Relaxed structures: Al2PAs

In Al2PAs, one As atom in 9 was replaced by Sn or Te. All runs used one cell of 36 atoms, in which the atoms and the lattice relaxed.

Sn substituting for As in Al2PAs (P3m1), 1 in 9, relaxed in PBE (GPAW):
{"group": "R3m", "cell": {"a": 11.925, "c": 19.765}, "sites": [["Al", "3a", 0, 0, 0.178], ["Al", "3a", 0, 0, 0.5024], ["Al", "3a", 0, 0, 0.8358], ["Al", "9b", 0.2179, 0.4357, 0.6588], ["Al", "9b", 0.2212, 0.4425, 0.9989], ["Al", "9b", 0.2222, 0.4444, 0.3303], ["Al", "18c", 0.0016, 0.3349, 0.8357], ["As", "3a", 0, 0, 0.3759], ["As", "3a", 0, 0, 0.7087], ["As", "18c", 0.0001, 0.3324, 0.7094], ["P", "9b", 0.2209, 0.4418, 0.8783], ["P", "9b", 0.2211, 0.4421, 0.5383], ["P", "9b", 0.2221, 0.4443, 0.2082], ["Sn", "3a", 0, 0, 0.0466]]}

Te substituting for As in Al2PAs (P3m1), 1 in 9, relaxed in PBE (GPAW):
{"group": "R3m", "cell": {"a": 12.019, "c": 19.445}, "sites": [["Al", "3a", 0, 0, 0.1825], ["Al", "3a", 0, 0, 0.5029], ["Al", "3a", 0, 0, 0.8371], ["Al", "9b", 0.2129, 0.4259, 0.661], ["Al", "9b", 0.2216, 0.1108, 0.6641], ["Al", "9b", 0.2221, 0.4442, 0.9975], ["Al", "18c", 0.0011, 0.3339, 0.1703], ["As", "3a", 0, 0, 0.3743], ["As", "3a", 0, 0, 0.7088], ["As", "18c", 0.0012, 0.336, 0.0422], ["P", "9b", 0.2208, 0.4416, 0.8747], ["P", "9b", 0.2217, 0.1108, 0.5408], ["P", "9b", 0.2217, 0.4435, 0.5395], ["Te", "3a", 0, 0, 0.0425]]}
